Relaxed structures from a DFT study of interstitial Na in Sc2O3 (Ia-3)

They can include metastable forms and reference structures, such as a clean host or a free molecule. Learned potentials proposed many of the starting structures, and made any amorphous part.

A periodic cell (NaO48Sc32, net moment 1 μB), relaxed in DD-RSH-CAM:
81
Lattice="0 0 -9.8336 0 9.8336 0 9.8336 0 0" pbc="T T T"
Sc 4.888 0.003 -9.828
Sc 7.361 2.121 -9.825
Sc 9.828 4.891 -9.821
Sc 2.453 7.717 -9.816
O 3.464 1.298 -8.871
O 6.288 3.624 -8.885
O 1.385 6.173 -8.878
O 8.382 8.494 -8.81
Na 1.183 1.185 -8.641
O 8.838 1.381 -8.531
O 0.953 3.467 -8.528
O 3.624 3.986 -8.484
O 8.544 5.834 -8.451
O 5.861 6.3 -8.537
O 3.98 8.439 -8.504
O 6.171 0.948 -8.439
O 1.292 8.841 -8.444
Sc 4.898 2.453 -7.722
Sc 9.831 7.363 -7.705
Sc 7.714 0.01 -7.37
Sc 2.101 4.901 -7.372
Sc 7.007 4.929 -7.387
Sc 2.892 9.724 -7.279
Sc 4.939 7.346 -7.01
Sc 9.722 2.547 -6.931
O 1.295 0.955 -6.359
O 8.5 4.015 -6.26
O 3.613 5.84 -6.298
O 6.208 8.889 -6.286
O 3.983 1.341 -6.2
O 5.838 3.528 -6.209
O 0.938 6.292 -6.201
O 8.895 8.457 -6.212
O 6.294 6.204 -5.858
O 8.438 1.321 -5.843
O 1.339 3.626 -5.839
O 3.563 8.502 -5.811
Sc 2.451 2.103 -4.925
Sc 7.344 2.815 -4.884
Sc 4.907 4.91 -4.916
Sc 9.822 4.948 -4.876
Sc 2.436 7.009 -4.896
Sc 7.379 7.735 -4.923
Sc 0.002 9.831 -4.934
Sc 4.947 9.824 -4.878
O 6.298 1.288 -3.962
O 3.526 3.616 -3.985
O 8.426 6.22 -3.959
O 1.372 8.547 -3.991
O 0.945 1.388 -3.652
O 8.887 3.539 -3.616
O 3.965 6.296 -3.621
O 5.864 8.429 -3.605
O 8.53 8.924 -3.603
O 3.622 0.941 -3.534
O 6.202 3.968 -3.529
O 1.286 5.864 -3.526
Sc 4.927 2.438 -2.816
Sc 9.768 7.41 -2.79
Sc 2.118 0.001 -2.462
Sc 2.813 4.941 -2.479
Sc 7.732 4.903 -2.444
Sc 7.033 9.771 -2.415
Sc 0.008 2.456 -2.108
Sc 4.9 7.382 -2.091
O 8.492 1.015 -1.44
O 1.319 3.983 -1.386
O 6.217 5.867 -1.397
O 3.611 8.897 -1.369
O 5.831 1.374 -1.278
O 4.013 3.565 -1.323
O 8.922 6.222 -1.293
O 1.012 8.385 -1.331
O 1.379 1.295 -0.985
O 8.455 3.613 -0.928
O 3.537 6.21 -0.937
O 6.22 8.532 -0.9
Sc 9.549 9.551 -0.274
Sc 2.545 2.895 -0.101
Sc 7.408 7.035 -0.055
Sc 4.946 4.95 -0.001
